Sr5Mn4CO13 (Pm)

The starting structure is Materials Project mp-1218639.

Method
VASP relaxed the atoms and the lattice in PBE+U, with PBE PAW potentials (C, O, Mn_pv, Sr_sv), a 520 eV cutoff, Gaussian smearing of 0.05 eV, U = 3.9 eV on Mn d and 3×6×3 k-points along the computed cell's own vectors. r2SCAN was run once at that geometry, with no U, from the same starting spins. The spins are collinear and spin–orbit coupling is left out, so no moment has an orbital part. An atom's moment is the part within a sphere round it, so the atoms' moments needn't add up to the cell's. In a test, such moments on V to Ni lay typically 0.2 to 0.4 μB from measured ordered moments. In a test, a search of spin orders like the one below ended with antiparallel spins for three in four known antiferromagnets, and with parallel ones for seven in eight ferromagnets.

Computing times, on virtual CPUs of a shared server
Method | k-points | Work | Runs | Total CPU time
PBE+U (VASP) | 3×6×3 | 1 cell of 23 atoms, relaxed | 8 | 3.6 h
r2SCAN (VASP) | 3×6×3 | 1 cell of 23 atoms, fixed geometry | 1 | 76 min
A total includes any relaxation, mostly from another method's geometry, and further runs for band edges, spin states, other properties or references, whose cells and meshes can differ.

The PBE+U formation energy is against the pure elements, each relaxed by the same method but with no U on Mn. It includes the fitted corrections of Wang et al. (2021) that the Materials Project uses: −0.687 eV for each O and −1.668 eV for each Mn. In a test on known compounds, such values lay typically 0.05 eV per atom from measured enthalpies, and over 0.18 in one case of ten. It doesn't show whether the crystal is stable against other compounds.

Results
Net spin moment of the 23-atom cell: PBE+U gives 16.00 μB, r2SCAN gives 16.00 μB
Formation energy: PBE+U gives −2.605 eV/atom
Volume: PBE+U gives 13.32 Å³ per atom

In PBE+U the state given has parallel spins, and a gap at the computed k-points. Its spins started with sizes of 5 μB on Mn. The crystal was first relaxed from a start with parallel spins, and two other patterns of signs were then tried at that geometry. The first state is the one given. The nearest other had antiparallel spins that don't cancel, with a net moment of 8.00 μB for this cell, and lay 43 meV per atom of Mn above it. An order that wasn't tried may lie lower. The relaxation kept the symmetry of the atoms and their starting spins. Any distortions of under 0.02 Å were then averaged out.

Structure
The crystal is monoclinic, Pm (No. 6), with a = 8.947 Å, b = 3.818 Å, c = 8.968 Å, β = 90.3°. These and the sites are of the conventional cell, and the computed one has 23 atoms.

Element | Site | Position | Spin moment in PBE+U (μB) | Spin moment in r2SCAN (μB)
C | 1b | 0.4990, 1/2, 0.4955 | 0.00 | 0.00
O | 1b | 0.1138, 1/2, 0.7977 | 0.00 | 0.05
O | 1b | 0.8946, 1/2, 0.1941 | 0.00 | 0.05
O | 1b | 0.2095, 1/2, 0.1101 | 0.01 | 0.05
O | 1b | 0.8067, 1/2, 0.8858 | 0.00 | 0.05
O | 1a | 0.3290, 0, 0.8543 | −0.03 | 0.03
O | 1a | 0.6856, 0, 0.1245 | −0.02 | 0.03
O | 1a | 0.1361, 0, 0.3167 | −0.02 | 0.03
O | 1a | 0.8667, 0, 0.6710 | −0.02 | 0.03
O | 1b | 0.5027, 1/2, 0.9993 | 0.00 | 0.04
O | 1b | 0.9957, 1/2, 0.4933 | −0.01 | 0.04
O | 1b | 0.5712, 1/2, 0.3686 | 0.01 | 0.01
O | 1b | 0.3535, 1/2, 0.4943 | 0.01 | 0.01
O | 1b | 0.5731, 1/2, 0.6202 | 0.01 | 0.01
Mn | 1b | 0.3045, 1/2, 0.8967 | 3.87 | 3.72
Mn | 1b | 0.7053, 1/2, 0.0936 | 3.85 | 3.71
Mn | 1b | 0.1041, 1/2, 0.2969 | 3.86 | 3.72
Mn | 1b | 0.9018, 1/2, 0.6953 | 3.87 | 3.72
Sr | 1a | 0.0038, 0, 0.9976 | 0.00 | 0.00
Sr | 1a | 0.1747, 0, 0.6043 | 0.00 | 0.00
Sr | 1a | 0.8237, 0, 0.3827 | 0.00 | 0.00
Sr | 1a | 0.4001, 0, 0.1769 | 0.00 | 0.00
Sr | 1a | 0.6148, 0, 0.8207 | 0.00 | 0.00